Relaxed structures: GaS

Biaxial strain was applied to GaS in the (0001) plane. Positive strain is tensile. The atoms and the rest of the lattice relaxed, so that the only stress is the imposed one.

GaS (R3m), relaxed in rev-vdW-DF2 (Quantum ESPRESSO):
{"group": "R3m", "cell": {"a": 3.604, "c": 23.141}, "sites": [["Ga", "3a", 0, 0, 0.101], ["Ga", "3a", 0, 0, 0.9952], ["S", "3a", 0, 0, 0.2814], ["S", "3a", 0, 0, 0.4815]]}

GaS (R3m), relaxed in LDA (GPAW):
{"group": "R3m", "cell": {"a": 3.557, "c": 22.696}, "sites": [["Ga", "3a", 0, 0, 0.1013], ["Ga", "3a", 0, 0, 0.9948], ["S", "3a", 0, 0, 0.2801], ["S", "3a", 0, 0, 0.4828]]}

GaS (R3m), relaxed in r2SCAN+D4 (VASP):
{"group": "R3m", "cell": {"a": 3.578, "c": 23.374}, "sites": [["Ga", "3a", 0, 0, 0.1002], ["Ga", "3a", 0, 0, 0.996], ["S", "3a", 0, 0, 0.2835], ["S", "3a", 0, 0, 0.4794]]}

GaS (R3m), -1.5% biaxial strain in the (0001) plane, relaxed in r2SCAN+D3(BJ) (VASP):
{"group": "R3m", "cell": {"a": 3.523, "c": 23.387}, "sites": [["Ga", "3a", 0, 0, 0.1001], ["Ga", "3a", 0, 0, 0.9961], ["S", "3a", 0, 0, 0.2826], ["S", "3a", 0, 0, 0.4803]]}

GaS (R3m), -1.5% biaxial strain in the (0001) plane, relaxed in rev-vdW-DF2 (Quantum ESPRESSO):
{"group": "R3m", "cell": {"a": 3.55, "c": 23.353}, "sites": [["Ga", "3a", 0, 0, 0.0043], ["Ga", "3a", 0, 0, 0.8996], ["S", "3a", 0, 0, 0.5184], ["S", "3a", 0, 0, 0.7187]]}

GaS (R3m), -1.5% biaxial strain in the (0001) plane, relaxed in LDA (GPAW):
{"group": "R3m", "cell": {"a": 3.504, "c": 22.943}, "sites": [["Ga", "3a", 0, 0, 0.1008], ["Ga", "3a", 0, 0, 0.9954], ["S", "3a", 0, 0, 0.28], ["S", "3a", 0, 0, 0.4829]]}

GaS (R3m), -1.5% biaxial strain in the (0001) plane, relaxed in r2SCAN+D4 (VASP):
{"group": "R3m", "cell": {"a": 3.524, "c": 23.604}, "sites": [["Ga", "3a", 0, 0, 0.0997], ["Ga", "3a", 0, 0, 0.9966], ["S", "3a", 0, 0, 0.2834], ["S", "3a", 0, 0, 0.4794]]}

GaS (R3m), +1.5% biaxial strain in the (0001) plane, relaxed in r2SCAN+D3(BJ) (VASP):
{"group": "R3m", "cell": {"a": 3.63, "c": 23.023}, "sites": [["Ga", "3a", 0, 0, 0.101], ["Ga", "3a", 0, 0, 0.9952], ["S", "3a", 0, 0, 0.2832], ["S", "3a", 0, 0, 0.4797]]}

GaS (R3m), +1.5% biaxial strain in the (0001) plane, relaxed in rev-vdW-DF2 (Quantum ESPRESSO):
{"group": "R3m", "cell": {"a": 3.658, "c": 22.93}, "sites": [["Ga", "3a", 0, 0, 0.0053], ["Ga", "3a", 0, 0, 0.8985], ["S", "3a", 0, 0, 0.5186], ["S", "3a", 0, 0, 0.7184]]}

GaS (R3m), +1.5% biaxial strain in the (0001) plane, relaxed in LDA (GPAW):
{"group": "R3m", "cell": {"a": 3.61, "c": 22.443}, "sites": [["Ga", "3a", 0, 0, 0.102], ["Ga", "3a", 0, 0, 0.9942], ["S", "3a", 0, 0, 0.2802], ["S", "3a", 0, 0, 0.4827]]}

GaS (R3m), +1.5% biaxial strain in the (0001) plane, relaxed in r2SCAN+D4 (VASP):
{"group": "R3m", "cell": {"a": 3.632, "c": 23.017}, "sites": [["Ga", "3a", 0, 0, 0.1011], ["Ga", "3a", 0, 0, 0.9951], ["S", "3a", 0, 0, 0.2831], ["S", "3a", 0, 0, 0.4798]]}

GaS (R3m), +3% biaxial strain in the (0001) plane, relaxed in r2SCAN+D3(BJ) (VASP):
{"group": "R3m", "cell": {"a": 3.684, "c": 22.759}, "sites": [["Ga", "3a", 0, 0, 0.0054], ["Ga", "3a", 0, 0, 0.8983], ["S", "3a", 0, 0, 0.5203], ["S", "3a", 0, 0, 0.7168]]}

GaS (R3m), +3% biaxial strain in the (0001) plane, relaxed in rev-vdW-DF2 (Quantum ESPRESSO):
{"group": "R3m", "cell": {"a": 3.713, "c": 22.695}, "sites": [["Ga", "3a", 0, 0, 0.1021], ["Ga", "3a", 0, 0, 0.9941], ["S", "3a", 0, 0, 0.2816], ["S", "3a", 0, 0, 0.4813]]}

GaS (R3m), +3% biaxial strain in the (0001) plane, relaxed in LDA (GPAW):
{"group": "R3m", "cell": {"a": 3.664, "c": 22.179}, "sites": [["Ga", "3a", 0, 0, 0.1026], ["Ga", "3a", 0, 0, 0.9936], ["S", "3a", 0, 0, 0.2802], ["S", "3a", 0, 0, 0.4827]]}

GaS (R3m), +3% biaxial strain in the (0001) plane, relaxed in r2SCAN+D4 (VASP):
{"group": "R3m", "cell": {"a": 3.685, "c": 22.893}, "sites": [["Ga", "3a", 0, 0, 0.0051], ["Ga", "3a", 0, 0, 0.8986], ["S", "3a", 0, 0, 0.5208], ["S", "3a", 0, 0, 0.7163]]}

GaS (R3m), +3% biaxial strain in the (0001) plane, other dimensions held, relaxed in r2SCAN+D3(BJ) (VASP):
{"group": "R3m", "cell": {"a": 3.684, "c": 23.189}, "sites": [["Ga", "3a", 0, 0, 0.0046], ["Ga", "3a", 0, 0, 0.8992], ["S", "3a", 0, 0, 0.5218], ["S", "3a", 0, 0, 0.7153]]}

GaS (R3m), +3% biaxial strain in the (0001) plane, other dimensions held, relaxed in rev-vdW-DF2 (Quantum ESPRESSO):
{"group": "R3m", "cell": {"a": 3.713, "c": 23.14}, "sites": [["Ga", "3a", 0, 0, 0.1012], ["Ga", "3a", 0, 0, 0.995], ["S", "3a", 0, 0, 0.2832], ["S", "3a", 0, 0, 0.4797]]}

GaS (R3m), +3% biaxial strain in the (0001) plane, other dimensions held, relaxed in LDA (GPAW):
{"group": "R3m", "cell": {"a": 3.664, "c": 22.698}, "sites": [["Ga", "3a", 0, 0, 0.1015], ["Ga", "3a", 0, 0, 0.9947], ["S", "3a", 0, 0, 0.2822], ["S", "3a", 0, 0, 0.4807]]}

GaS (R3m), +3% biaxial strain in the (0001) plane, other dimensions held, relaxed in r2SCAN+D4 (VASP):
{"group": "R3m", "cell": {"a": 3.685, "c": 23.431}, "sites": [["Ga", "3a", 0, 0, 0.004], ["Ga", "3a", 0, 0, 0.8998], ["S", "3a", 0, 0, 0.5227], ["S", "3a", 0, 0, 0.7143]]}
